Relaxed structures: ZrWCoSi2

Biaxial strain was applied to ZrWCoSi2 in the (110) plane. Positive strain is tensile. The atoms and the rest of the lattice relaxed, so that the only stress is the imposed one.

ZrWCoSi2 (I-4m2), spin-polarized, relaxed in AM05 (VASP):
{"group": "I-4m2", "cell": {"a": 3.726, "c": 10.707}, "sites": [["Co", "2c", 0, 0.5, 0.25], ["Si", "4e", 0, 0, 0.3927], ["W", "2d", 0, 0.5, 0.75], ["Zr", "2a", 0, 0, 0]]}

ZrWCoSi2 (I-4m2), spin-polarized, relaxed in BEEF-vdW (VASP):
{"group": "I-4m2", "cell": {"a": 3.769, "c": 10.809}, "sites": [["Co", "2c", 0, 0.5, 0.25], ["Si", "4e", 0, 0, 0.3933], ["W", "2d", 0, 0.5, 0.75], ["Zr", "2a", 0, 0, 0]]}

ZrWCoSi2 (I-4m2), spin-polarized, relaxed in r2SCAN+rVV10 (our DFT code):
{"group": "I-4m2", "cell": {"a": 3.732, "c": 10.861}, "sites": [["Co", "2c", 0, 0.5, 0.25], ["Si", "4e", 0, 0, 0.3938], ["W", "2d", 0, 0.5, 0.75], ["Zr", "2a", 0, 0, 0]]}

ZrWCoSi2 (I-4m2), spin-polarized, relaxed in HSE06 (our DFT code) (doubtful):
{"group": "I-4m2", "cell": {"a": 3.716, "c": 11.101}, "sites": [["Co", "2c", 0, 0.5, 0.25], ["Si", "4e", 0, 0, 0.3959], ["W", "2d", 0, 0.5, 0.75], ["Zr", "2a", 0, 0, 0]]}

ZrWCoSi2 (I-4m2), -3% biaxial strain in the (110) plane, spin-polarized, relaxed in r2SCAN (our DFT code):
{"group": "F222", "cell": {"a": 5.133, "b": 5.426, "c": 10.549}, "sites": [["Co", "4d", 0.25, 0.25, 0.75], ["Si", "8g", 0, 0, 0.3929], ["W", "4c", 0.25, 0.25, 0.25], ["Zr", "4a", 0, 0, 0]]}

ZrWCoSi2 (I-4m2), -3% biaxial strain in the (110) plane, spin-polarized, relaxed in PBEsol (our DFT code):
{"group": "F222", "cell": {"a": 5.117, "b": 5.449, "c": 10.402}, "sites": [["Co", "4d", 0.25, 0.25, 0.75], ["Si", "8g", 0, 0, 0.3916], ["W", "4c", 0.25, 0.25, 0.25], ["Zr", "4a", 0, 0, 0]]}

ZrWCoSi2 (I-4m2), -3% biaxial strain in the (110) plane, spin-polarized, relaxed in HSE06 (our DFT code) (doubtful):
{"group": "F222", "cell": {"a": 5.097, "b": 5.347, "c": 10.769}, "sites": [["Co", "4d", 0.25, 0.25, 0.75], ["Si", "8g", 0, 0, 0.3954], ["W", "4c", 0.25, 0.25, 0.25], ["Zr", "4a", 0, 0, 0]]}

ZrWCoSi2 (I-4m2), -1.5% biaxial strain in the (110) plane, spin-polarized, relaxed in r2SCAN (our DFT code):
{"group": "F222", "cell": {"a": 5.212, "b": 5.351, "c": 10.712}, "sites": [["Co", "4d", 0.25, 0.25, 0.75], ["Si", "8g", 0, 0, 0.3934], ["W", "4c", 0.25, 0.25, 0.25], ["Zr", "4a", 0, 0, 0]]}

ZrWCoSi2 (I-4m2), -1.5% biaxial strain in the (110) plane, spin-polarized, relaxed in PBEsol (our DFT code):
{"group": "F222", "cell": {"a": 5.197, "b": 5.353, "c": 10.563}, "sites": [["Co", "4d", 0.25, 0.25, 0.75], ["Si", "8g", 0, 0, 0.3923], ["W", "4c", 0.25, 0.25, 0.25], ["Zr", "4a", 0, 0, 0]]}

ZrWCoSi2 (I-4m2), -1.5% biaxial strain in the (110) plane, spin-polarized, relaxed in HSE06 (our DFT code):
{"group": "F222", "cell": {"a": 5.176, "b": 5.3, "c": 10.936}, "sites": [["Co", "4d", 0.25, 0.25, 0.75], ["Si", "8g", 0, 0, 0.3957], ["W", "4c", 0.25, 0.25, 0.25], ["Zr", "4a", 0, 0, 0]]}

ZrWCoSi2 (I-4m2), +1.5% biaxial strain in the (110) plane, spin-polarized, relaxed in r2SCAN (our DFT code):
{"group": "F222", "cell": {"a": 5.241, "b": 5.371, "c": 11.038}, "sites": [["Co", "4c", 0.25, 0.25, 0.25], ["Si", "8g", 0, 0, 0.3938], ["W", "4d", 0.25, 0.25, 0.75], ["Zr", "4a", 0, 0, 0]]}

ZrWCoSi2 (I-4m2), +1.5% biaxial strain in the (110) plane, spin-polarized, relaxed in PBEsol (our DFT code):
{"group": "F222", "cell": {"a": 5.215, "b": 5.355, "c": 10.884}, "sites": [["Co", "4c", 0.25, 0.25, 0.25], ["Si", "8g", 0, 0, 0.3929], ["W", "4d", 0.25, 0.25, 0.75], ["Zr", "4a", 0, 0, 0]]}

ZrWCoSi2 (I-4m2), +1.5% biaxial strain in the (110) plane, spin-polarized, relaxed in HSE06 (our DFT code) (doubtful):
{"group": "F222", "cell": {"a": 5.22, "b": 5.334, "c": 11.269}, "sites": [["Co", "4c", 0.25, 0.25, 0.25], ["Si", "8g", 0, 0, 0.3959], ["W", "4d", 0.25, 0.25, 0.75], ["Zr", "4a", 0, 0, 0]]}

ZrWCoSi2 (I-4m2), +3% biaxial strain in the (110) plane, spin-polarized, relaxed in r2SCAN (our DFT code):
{"group": "F222", "cell": {"a": 5.199, "b": 5.45, "c": 11.201}, "sites": [["Co", "4c", 0.25, 0.25, 0.25], ["Si", "8g", 0, 0, 0.3937], ["W", "4d", 0.25, 0.25, 0.75], ["Zr", "4a", 0, 0, 0]]}

ZrWCoSi2 (I-4m2), +3% biaxial strain in the (110) plane, spin-polarized, relaxed in PBEsol (our DFT code):
{"group": "F222", "cell": {"a": 5.164, "b": 5.434, "c": 11.045}, "sites": [["Co", "4c", 0.25, 0.25, 0.25], ["Si", "8g", 0, 0, 0.3928], ["W", "4d", 0.25, 0.25, 0.75], ["Zr", "4a", 0, 0, 0]]}

ZrWCoSi2 (I-4m2), +3% biaxial strain in the (110) plane, spin-polarized, relaxed in AM05 (VASP):
{"group": "F222", "cell": {"a": 5.158, "b": 5.427, "c": 11.028}, "sites": [["Co", "4c", 0.25, 0.25, 0.25], ["Si", "8g", 0, 0, 0.3928], ["W", "4d", 0.25, 0.25, 0.75], ["Zr", "4a", 0, 0, 0]]}

ZrWCoSi2 (I-4m2), +3% biaxial strain in the (110) plane, spin-polarized, relaxed in BEEF-vdW (VASP):
{"group": "F222", "cell": {"a": 5.224, "b": 5.49, "c": 11.133}, "sites": [["Co", "4c", 0.25, 0.25, 0.25], ["Si", "8g", 0, 0, 0.3934], ["W", "4d", 0.25, 0.25, 0.75], ["Zr", "4a", 0, 0, 0]]}

ZrWCoSi2 (I-4m2), +3% biaxial strain in the (110) plane, spin-polarized, relaxed in r2SCAN+rVV10 (our DFT code):
{"group": "F222", "cell": {"a": 5.186, "b": 5.436, "c": 11.187}, "sites": [["Co", "4c", 0.25, 0.25, 0.25], ["Si", "8g", 0, 0, 0.3938], ["W", "4d", 0.25, 0.25, 0.75], ["Zr", "4a", 0, 0, 0]]}

ZrWCoSi2 (I-4m2), +3% biaxial strain in the (110) plane, spin-polarized, relaxed in HSE06 (our DFT code):
{"group": "F222", "cell": {"a": 5.19, "b": 5.413, "c": 11.435}, "sites": [["Co", "4c", 0.25, 0.25, 0.25], ["Si", "8g", 0, 0, 0.3958], ["W", "4d", 0.25, 0.25, 0.75], ["Zr", "4a", 0, 0, 0]]}

ZrWCoSi2 (I-4m2), +3% biaxial strain in the (110) plane, other dimensions held, spin-polarized, relaxed in r2SCAN (our DFT code):
{"group": "F222", "cell": {"a": 5.291, "b": 5.45, "c": 11.201}, "sites": [["Co", "4c", 0.25, 0.25, 0.25], ["Si", "8g", 0, 0, 0.3931], ["W", "4d", 0.25, 0.25, 0.75], ["Zr", "4a", 0, 0, 0]]}

ZrWCoSi2 (I-4m2), +3% biaxial strain in the (110) plane, other dimensions held, spin-polarized, relaxed in PBEsol (our DFT code):
{"group": "F222", "cell": {"a": 5.276, "b": 5.434, "c": 11.045}, "sites": [["Co", "4c", 0.25, 0.25, 0.25], ["Si", "8g", 0, 0, 0.392], ["W", "4d", 0.25, 0.25, 0.75], ["Zr", "4a", 0, 0, 0]]}

ZrWCoSi2 (I-4m2), +3% biaxial strain in the (110) plane, other dimensions held, spin-polarized, relaxed in HSE06 (our DFT code):
{"group": "F222", "cell": {"a": 5.255, "b": 5.413, "c": 11.435}, "sites": [["Co", "4c", 0.25, 0.25, 0.25], ["Si", "8g", 0, 0, 0.3955], ["W", "4d", 0.25, 0.25, 0.75], ["Zr", "4a", 0, 0, 0]]}
